V3W4 (R-3)

This crystal was derived from V3Mo4 (R-3) by replacing Mo by W.

Method
We optimised the atoms and lattice with plane-wave r2SCAN in VASP, keeping the symmetry. For comparison we relaxed it with the machine-learned potential PET-OMAD-S.

Computing times, on virtual CPUs of a shared Intel Xeon server
Method | k-points | One run
r2SCAN (VASP) | 7×7×7 | not given
r2SCAN (GPAW) | 7×7×7 | 15 min on 8 CPUs
PET-OMAD-S | n/a | under 1 s on 1 CPU
One run is the wall time to compute the 14-atom cell from scratch, at fixed geometry with those k-points, plus any analysis of its bands, orbitals and charges, which differs between methods.

The density of states is a broadened average over interpolated bands, and can be 20% or more from the value at the Fermi level itself.

Properties
Property | r2SCAN | PET-OMAD-S
Formation energy (eV/atom) | −0.087 | −0.084
Volume per atom (Å³) | 14.69 | 14.46
Bulk modulus (GPa) | n/a | 244
Density of states within 0.4 eV of E_F (states/eV per atom) | 0.76 | n/a

It has no band gap in r2SCAN, and the states at the Fermi level are mainly V d and W d.

Stability
At 0 K, PET-OMAD-S finds no imaginary vibration at the zone centre.

Structure
data_V3W4
_symmetry_space_group_name_H-M 'R-3'
_symmetry_Int_Tables_number 148
_cell_length_a 11.524
_cell_length_b 11.524
_cell_length_c 5.366
_cell_angle_alpha 90
_cell_angle_beta 90
_cell_angle_gamma 120
loop_
_atom_site_label
_atom_site_fract_x
_atom_site_fract_y
_atom_site_fract_z
V1 0.1906 0.2386 0.1663
W1 0 0 0
W2 0 0 0.5
W3 0.24 0.0479 0.332